Relaxed structures: Ti2GeN

In Ti2GeN, every Ti atom was replaced by V, Zr or Hf. Each began in the structure of Ti2GeN, and the atoms and the lattice relaxed within its symmetry.

Ti2GeN (P63/mmc), relaxed in rev-vdW-DF2 (VASP):
{"group": "P6_3/mmc", "cell": {"a": 3.022, "c": 12.895}, "sites": [["Ge", "2c", "1/3", "2/3", 0.25], ["N", "2a", 0, 0, 0], ["Ti", "4f", "1/3", "2/3", 0.5891]]}

Ti2GeN (P63/mmc), relaxed in MS-PBEl (VASP):
{"group": "P6_3/mmc", "cell": {"a": 3.022, "c": 12.975}, "sites": [["Ge", "2c", "1/3", "2/3", 0.25], ["N", "2a", 0, 0, 0], ["Ti", "4f", "1/3", "2/3", 0.59]]}

Ti2GeN (P63/mmc), relaxed in optB88-vdW (CP2K):
{"group": "P6_3/mmc", "cell": {"a": 3.063, "c": 12.881}, "sites": [["Ge", "2c", "1/3", "2/3", 0.25], ["N", "2a", 0, 0, 0], ["Ti", "4f", "1/3", "2/3", 0.5884]]}

V2GeN (P63/mmc), relaxed in PBEsol (our DFT code):
{"group": "P6_3/mmc", "cell": {"a": 2.956, "c": 12.018}, "sites": [["Ge", "2c", "1/3", "2/3", 0.25], ["N", "2a", 0, 0, 0], ["V", "4f", "1/3", "2/3", 0.5855]]}

V2GeN (P63/mmc), relaxed in rev-vdW-DF2 (VASP):
{"group": "P6_3/mmc", "cell": {"a": 2.985, "c": 12.031}, "sites": [["Ge", "2c", "1/3", "2/3", 0.25], ["N", "2a", 0, 0, 0], ["V", "4f", "1/3", "2/3", 0.5858]]}

V2GeN (P63/mmc), relaxed in r2SCAN+SOC (our DFT code):
{"group": "P6_3/mmc", "cell": {"a": 2.986, "c": 11.991}, "sites": [["Ge", "2c", "1/3", "2/3", 0.25], ["N", "2a", 0, 0, 0], ["V", "4f", "1/3", "2/3", 0.5858]]}

V2GeN (P63/mmc), relaxed in MS-PBEl (VASP):
{"group": "P6_3/mmc", "cell": {"a": 2.993, "c": 12.001}, "sites": [["Ge", "2c", "1/3", "2/3", 0.25], ["N", "2a", 0, 0, 0], ["V", "4f", "1/3", "2/3", 0.5867]]}

V2GeN (P63/mmc), relaxed in HSE06 (our DFT code):
{"group": "P6_3/mmc", "cell": {"a": 2.979, "c": 11.867}, "sites": [["Ge", "2c", "1/3", "2/3", 0.25], ["N", "2a", 0, 0, 0], ["V", "4f", "1/3", "2/3", 0.5838]]}

Zr2GeN (P63/mmc), relaxed in rev-vdW-DF2 (VASP):
{"group": "P6_3/mmc", "cell": {"a": 3.272, "c": 13.615}, "sites": [["Ge", "2c", "1/3", "2/3", 0.25], ["N", "2a", 0, 0, 0], ["Zr", "4f", "1/3", "2/3", 0.5925]]}

Zr2GeN (P63/mmc), relaxed in r2SCAN+SOC (our DFT code):
{"group": "P6_3/mmc", "cell": {"a": 3.291, "c": 13.53}, "sites": [["Ge", "2c", "1/3", "2/3", 0.25], ["N", "2a", 0, 0, 0], ["Zr", "4f", "1/3", "2/3", 0.5929]]}

Zr2GeN (P63/mmc), relaxed in MS-PBEl (VASP):
{"group": "P6_3/mmc", "cell": {"a": 3.276, "c": 13.659}, "sites": [["Ge", "2c", "1/3", "2/3", 0.25], ["N", "2a", 0, 0, 0], ["Zr", "4f", "1/3", "2/3", 0.5925]]}

Hf2GeN (P63/mmc), relaxed in rev-vdW-DF2 (VASP):
{"group": "P6_3/mmc", "cell": {"a": 3.228, "c": 13.413}, "sites": [["Ge", "2c", "1/3", "2/3", 0.25], ["Hf", "4f", "1/3", "2/3", 0.593], ["N", "2a", 0, 0, 0]]}

Hf2GeN (P63/mmc), relaxed in MS-PBEl (VASP):
{"group": "P6_3/mmc", "cell": {"a": 3.215, "c": 13.466}, "sites": [["Ge", "2c", "1/3", "2/3", 0.25], ["Hf", "4f", "1/3", "2/3", 0.5929], ["N", "2a", 0, 0, 0]]}

Hf2GeN (P63/mmc), relaxed in optB88-vdW (CP2K):
{"group": "P6_3/mmc", "cell": {"a": 3.256, "c": 13.44}, "sites": [["Ge", "2c", "1/3", "2/3", 0.25], ["Hf", "4f", "1/3", "2/3", 0.5924], ["N", "2a", 0, 0, 0]]}

V2GeN (P63/mmc), held on the lattice of Ti2GeN, relaxed in r2SCAN (our DFT code):
{"group": "P6_3/mmc", "cell": {"a": 3.024, "c": 12.881}, "sites": [["Ge", "2c", "1/3", "2/3", 0.25], ["N", "2a", 0, 0, 0], ["V", "4f", "1/3", "2/3", 0.5814]]}

V2GeN (P63/mmc), held on the lattice of Ti2GeN, relaxed in PBEsol (our DFT code):
{"group": "P6_3/mmc", "cell": {"a": 2.997, "c": 12.849}, "sites": [["Ge", "2c", "1/3", "2/3", 0.25], ["N", "2a", 0, 0, 0], ["V", "4f", "1/3", "2/3", 0.5814]]}

V2GeN (P63/mmc), held on the lattice of Ti2GeN, relaxed in rev-vdW-DF2 (VASP):
{"group": "P6_3/mmc", "cell": {"a": 3.022, "c": 12.895}, "sites": [["Ge", "2c", "1/3", "2/3", 0.25], ["N", "2a", 0, 0, 0], ["V", "4f", "1/3", "2/3", 0.5817]]}

V2GeN (P63/mmc), held on the lattice of Ti2GeN, relaxed in r2SCAN+SOC (our DFT code):
{"group": "P6_3/mmc", "cell": {"a": 3.024, "c": 12.88}, "sites": [["Ge", "2c", "1/3", "2/3", 0.25], ["N", "2a", 0, 0, 0], ["V", "4f", "1/3", "2/3", 0.5814]]}

V2GeN (P63/mmc), held on the lattice of Ti2GeN, relaxed in MS-PBEl (VASP):
{"group": "P6_3/mmc", "cell": {"a": 3.022, "c": 12.975}, "sites": [["Ge", "2c", "1/3", "2/3", 0.25], ["N", "2a", 0, 0, 0], ["V", "4f", "1/3", "2/3", 0.5825]]}

V2GeN (P63/mmc), held on the lattice of Ti2GeN, relaxed in HSE06 (our DFT code):
{"group": "P6_3/mmc", "cell": {"a": 3.003, "c": 12.855}, "sites": [["Ge", "2c", "1/3", "2/3", 0.25], ["N", "2a", 0, 0, 0], ["V", "4f", "1/3", "2/3", 0.5793]]}
